Relaxed structures: VPdTe4

In VPdTe4, every V atom was replaced by Ti, Nb, Mo or Ta. Each began in the structure of VPdTe4, and the atoms and the lattice relaxed within its symmetry.

VPdTe4 (Cm), spin-polarized, relaxed in rev-vdW-DF2 (VASP):
{"group": "Cm", "cell": {"a": 13.624, "b": 3.8, "c": 6.391, "beta": 114.65}, "sites": [["Pd", "2a", 0.0007, 0, 0.0005], ["Te", "2a", 0.101, 0, 0.4731], ["Te", "2a", 0.1479, 0.5, 0.9908], ["Te", "2a", 0.3453, 0.5, 0.5661], ["Te", "2a", 0.3867, 0, 0.1138], ["V", "2a", 0.488, 0, 0.5917]]}

TiPdTe4 (Cm), relaxed in rev-vdW-DF2 (VASP):
{"group": "Cm", "cell": {"a": 13.694, "b": 3.866, "c": 6.442, "beta": 113.99}, "sites": [["Pd", "2a", 0.0021, 0, 0.0048], ["Te", "2a", 0.1026, 0, 0.4681], ["Te", "2a", 0.1469, 0.5, 0.9946], ["Te", "2a", 0.3433, 0.5, 0.5715], ["Te", "2a", 0.3881, 0, 0.1069], ["Ti", "2a", 0.4865, 0, 0.59]]}

NbPdTe4 (Cm), relaxed in rev-vdW-DF2 (VASP):
{"group": "Cm", "cell": {"a": 13.878, "b": 3.796, "c": 6.478, "beta": 114.67}, "sites": [["Nb", "2a", 0.4886, 0, 0.5979], ["Pd", "2a", 0.0011, 0, 0.9931], ["Te", "2a", 0.1019, 0, 0.4609], ["Te", "2a", 0.1548, 0.5, 0.005], ["Te", "2a", 0.3393, 0.5, 0.574], ["Te", "2a", 0.3838, 0, 0.105]]}

MoPdTe4 (Cm), unstable to distortion according to a learned potential, relaxed in rev-vdW-DF2 (VASP):
{"group": "Cm", "cell": {"a": 13.807, "b": 3.718, "c": 6.487, "beta": 115.64}, "sites": [["Mo", "2a", 0.4904, 0, 0.5967], ["Pd", "2a", 0.4995, 0.5, 0.9909], ["Te", "2a", 0.1013, 0, 0.4661], ["Te", "2a", 0.1549, 0.5, 0.0038], ["Te", "2a", 0.3414, 0.5, 0.5682], ["Te", "2a", 0.382, 0, 0.1102]]}

TaPdTe4 (Cm), relaxed in rev-vdW-DF2 (VASP):
{"group": "Cm", "cell": {"a": 13.949, "b": 3.804, "c": 6.455, "beta": 114.01}, "sites": [["Pd", "2a", 0.4994, 0.5, 0.007], ["Ta", "2a", 0.0111, 0.5, 0.4022], ["Te", "2a", 0.1152, 0.5, 0.8929], ["Te", "2a", 0.1591, 0, 0.4248], ["Te", "2a", 0.3472, 0, 0.9979], ["Te", "2a", 0.3985, 0.5, 0.5393]]}

TaPdTe4 (Cm), held on the lattice of VPdTe4, relaxed in r2SCAN+rVV10 (VASP):
{"group": "Cm", "cell": {"a": 13.604, "b": 3.884, "c": 6.4, "beta": 113.49}, "sites": [["Pd", "2a", 0.0002, 0, 0.9966], ["Ta", "2a", 0.4891, 0, 0.5958], ["Te", "2a", 0.1018, 0, 0.4586], ["Te", "2a", 0.1527, 0.5, 0.0008], ["Te", "2a", 0.342, 0.5, 0.5781], ["Te", "2a", 0.3837, 0, 0.1059]]}

TaPdTe4 (Cm), held on the lattice of VPdTe4, relaxed in rev-vdW-DF2 (VASP):
{"group": "Cm", "cell": {"a": 13.623, "b": 3.8, "c": 6.391, "beta": 114.65}, "sites": [["Pd", "2a", 0.0022, 0, 0.9927], ["Ta", "2a", 0.4878, 0, 0.5975], ["Te", "2a", 0.1031, 0, 0.4638], ["Te", "2a", 0.1584, 0.5, 0.0078], ["Te", "2a", 0.3368, 0.5, 0.5726], ["Te", "2a", 0.3811, 0, 0.1016]]}
